Relaxed structures: CaY3

The outermost plane of Ca on both faces of a (0001) film of CaY3 was replaced by Mg, Sr or La. The film has 16 atoms in its cell. They relaxed, at the in-plane lattice that an earlier step gave it.

A (0001) film of CaY3, about 11 Å thick ({0001} on the underlying hexagonal axes), relaxed in PBEsol (GPAW):
16
Lattice="7.2657 0 0 -3.6328 6.2923 0 0 0 21.5651" pbc="T T F"
Ca 0 4.195 6.383
Y 1.785 1.031 6.587
Y 5.481 1.031 6.587
Y 3.633 4.231 6.587
Y 0 2.058 9.348
Y -1.85 5.263 9.348
Y 1.85 5.263 9.348
Ca 3.633 2.097 9.361
Y 1.783 1.029 12.217
Y 5.483 1.029 12.217
Ca 0 4.195 12.204
Y 3.633 4.234 12.217
Y 0 2.061 14.978
Y -1.848 5.262 14.978
Y 1.848 5.262 14.978
Ca 3.633 2.097 15.182

A (0001) film of CaY3, about 11 Å thick ({0001} on the underlying hexagonal axes), relaxed in LDA+SOC (our DFT code):
16
Lattice="7.2657 0 0 -3.6328 6.2923 0 0 0 21.5651" pbc="T T F"
Ca 0 4.195 6.512
Y 1.783 1.029 6.708
Y 5.483 1.029 6.708
Y 3.633 4.234 6.708
Y 0 2.053 9.395
Ca 3.633 2.097 9.399
Y -1.855 5.266 9.395
Y 1.855 5.266 9.395
Y 1.778 1.026 12.17
Y 5.488 1.026 12.17
Ca 0 4.195 12.167
Y 3.633 4.24 12.17
Y 0 2.059 14.857
Y -1.85 5.263 14.857
Y 1.85 5.263 14.857
Ca 3.633 2.097 15.053

A (0001) film of CaY3, about 11 Å thick ({0001} on the underlying hexagonal axes), relaxed in r2SCAN (our DFT code):
16
Lattice="7.2657 0 0 -3.6328 6.2923 0 0 0 21.5651" pbc="T T F"
Ca 0 4.195 6.193
Y 1.793 1.035 6.378
Y 5.473 1.035 6.378
Y 3.633 4.222 6.378
Y 0 2.073 9.275
Ca 3.633 2.097 9.289
Y -1.838 5.256 9.275
Y 1.838 5.256 9.275
Y 1.795 1.036 12.29
Y 5.471 1.036 12.29
Ca 0 4.195 12.276
Y 3.633 4.22 12.29
Y 0 2.07 15.187
Y -1.84 5.257 15.187
Y 1.84 5.257 15.187
Ca 3.633 2.097 15.372

A (0001) film of CaY3, about 11 Å thick ({0001} on the underlying hexagonal axes), with Mg for the outermost Ca, relaxed in PBEsol (GPAW):
16
Lattice="7.2657 0 0 -3.6328 6.2923 0 0 0 21.7861" pbc="T T F"
Y 1.802 1.041 6.689
Y 5.463 1.041 6.689
Y 3.633 4.211 6.689
Mg 0 4.195 6.94
Y 0 2.042 9.428
Y -1.864 5.271 9.428
Y 1.864 5.271 9.428
Ca 3.633 2.097 9.491
Ca 0 4.195 12.295
Y 1.769 1.021 12.358
Y 5.497 1.021 12.358
Y 3.633 4.25 12.358
Mg 3.633 2.097 14.846
Y 0 2.081 15.097
Y -1.83 5.252 15.097
Y 1.83 5.252 15.097

A (0001) film of CaY3, about 11 Å thick ({0001} on the underlying hexagonal axes), with Mg for the outermost Ca, relaxed in LDA+SOC (our DFT code):
16
Lattice="7.2657 0 0 -3.6328 6.2923 0 0 0 21.7861" pbc="T T F"
Y 1.801 1.04 6.809
Y 5.465 1.04 6.809
Y 3.633 4.213 6.809
Mg 0 4.195 7.057
Y 0 2.029 9.479
Ca 3.633 2.097 9.534
Y -1.875 5.278 9.479
Y 1.875 5.278 9.479
Y 1.758 1.015 12.307
Y 5.508 1.015 12.307
Ca 0 4.195 12.253
Y 3.633 4.263 12.307
Mg 3.633 2.097 14.73
Y 0 2.08 14.977
Y -1.832 5.252 14.977
Y 1.832 5.252 14.977

A (0001) film of CaY3, about 11 Å thick ({0001} on the underlying hexagonal axes), with Mg for the outermost Ca, relaxed in r2SCAN (our DFT code):
16
Lattice="7.2657 0 0 -3.6328 6.2923 0 0 0 21.7861" pbc="T T F"
Y 1.814 1.048 6.489
Y 5.451 1.048 6.489
Y 3.633 4.197 6.489
Mg 0 4.195 6.775
Y 0 2.061 9.342
Y -1.848 5.262 9.342
Y 1.848 5.262 9.342
Ca 3.633 2.097 9.431
Y 1.785 1.031 12.444
Y 5.48 1.031 12.444
Ca 0 4.195 12.355
Y 3.633 4.231 12.444
Mg 3.633 2.097 15.011
Y 0 2.095 15.298
Y -1.818 5.245 15.298
Y 1.818 5.245 15.298

A (0001) film of CaY3, about 11 Å thick ({0001} on the underlying hexagonal axes), with Sr for the outermost Ca, relaxed in PBEsol (GPAW):
16
Lattice="7.2657 0 0 -3.6328 6.2923 0 0 0 21.7861" pbc="T T F"
Sr 0 4.195 6.195
Y 1.786 1.031 6.738
Y 5.48 1.031 6.738
Y 3.633 4.23 6.738
Y 0 2.063 9.462
Ca 3.633 2.097 9.491
Y -1.846 5.261 9.462
Y 1.846 5.261 9.462
Y 1.786 1.031 12.324
Y 5.479 1.031 12.324
Ca 0 4.195 12.295
Y 3.633 4.23 12.324
Y 0 2.062 15.048
Y -1.847 5.261 15.048
Y 1.847 5.261 15.048
Sr 3.633 2.097 15.591

A (0001) film of CaY3, about 11 Å thick ({0001} on the underlying hexagonal axes), with Sr for the outermost Ca, relaxed in LDA+SOC (our DFT code):
16
Lattice="7.2657 0 0 -3.6328 6.2923 0 0 0 21.7861" pbc="T T F"
Sr 0 4.195 6.356
Y 1.783 1.03 6.844
Y 5.482 1.03 6.844
Y 3.633 4.233 6.844
Y 0 2.057 9.507
Ca 3.633 2.097 9.521
Y -1.852 5.264 9.507
Y 1.852 5.264 9.507
Y 1.781 1.028 12.279
Y 5.484 1.028 12.279
Ca 0 4.195 12.265
Y 3.633 4.236 12.279
Y 0 2.059 14.942
Y -1.849 5.263 14.942
Y 1.849 5.263 14.942
Sr 3.633 2.097 15.43

A (0001) film of CaY3, about 11 Å thick ({0001} on the underlying hexagonal axes), with Sr for the outermost Ca, relaxed in r2SCAN (our DFT code):
16
Lattice="7.2657 0 0 -3.6328 6.2923 0 0 0 21.7861" pbc="T T F"
Sr 0 4.195 5.903
Y 1.792 1.035 6.561
Y 5.474 1.035 6.561
Y 3.633 4.223 6.561
Y 0 2.077 9.401
Ca 3.633 2.097 9.431
Y -1.834 5.254 9.401
Y 1.834 5.254 9.401
Y 1.799 1.039 12.386
Y 5.467 1.039 12.386
Ca 0 4.195 12.355
Y 3.633 4.215 12.386
Y 0 2.069 15.225
Y -1.841 5.258 15.225
Y 1.841 5.258 15.225
Sr 3.633 2.097 15.884

A (0001) film of CaY3, about 11 Å thick ({0001} on the underlying hexagonal axes), with La for the outermost Ca, relaxed in PBEsol (GPAW):
16
Lattice="7.2657 0 0 -3.6328 6.2923 0 0 0 21.7861" pbc="T T F"
Y 1.764 1.018 6.618
Y 5.502 1.018 6.618
Y 3.633 4.256 6.618
La 0 4.195 6.744
Y 0 2.095 9.43
Y -1.819 5.245 9.43
Y 1.819 5.245 9.43
Ca 3.633 2.097 9.459
Ca 0 4.195 12.327
Y 1.814 1.047 12.356
Y 5.451 1.047 12.356
Y 3.633 4.197 12.356
La 3.633 2.097 15.042
Y 0 2.036 15.168
Y -1.869 5.274 15.168
Y 1.869 5.274 15.168

A (0001) film of CaY3, about 11 Å thick ({0001} on the underlying hexagonal axes), with La for the outermost Ca, relaxed in LDA+SOC (our DFT code):
16
Lattice="7.2657 0 0 -3.6328 6.2923 0 0 0 21.7861" pbc="T T F"
Y 1.756 1.014 6.726
Y 5.509 1.014 6.726
Y 3.633 4.264 6.726
La 0 4.195 6.84
Y 0 2.094 9.475
Ca 3.633 2.097 9.486
Y -1.819 5.245 9.475
Y 1.819 5.245 9.475
Y 1.814 1.047 12.311
Y 5.452 1.047 12.311
Ca 0 4.195 12.301
Y 3.633 4.198 12.311
La 3.633 2.097 14.946
Y 0 2.028 15.06
Y -1.876 5.278 15.06
Y 1.876 5.278 15.06

A (0001) film of CaY3, about 11 Å thick ({0001} on the underlying hexagonal axes), with La for the outermost Ca, relaxed in r2SCAN (our DFT code):
16
Lattice="7.2657 0 0 -3.6328 6.2923 0 0 0 21.7861" pbc="T T F"
Y 1.774 1.024 6.462
Y 5.492 1.024 6.462
Y 3.633 4.244 6.462
La 0 4.195 6.653
Y 0 2.099 9.379
Ca 3.633 2.097 9.426
Y -1.815 5.243 9.379
Y 1.815 5.243 9.379
Y 1.818 1.05 12.407
Y 5.448 1.05 12.407
Ca 0 4.195 12.36
Y 3.633 4.193 12.407
La 3.633 2.097 15.133
Y 0 2.048 15.324
Y -1.859 5.268 15.324
Y 1.859 5.268 15.324
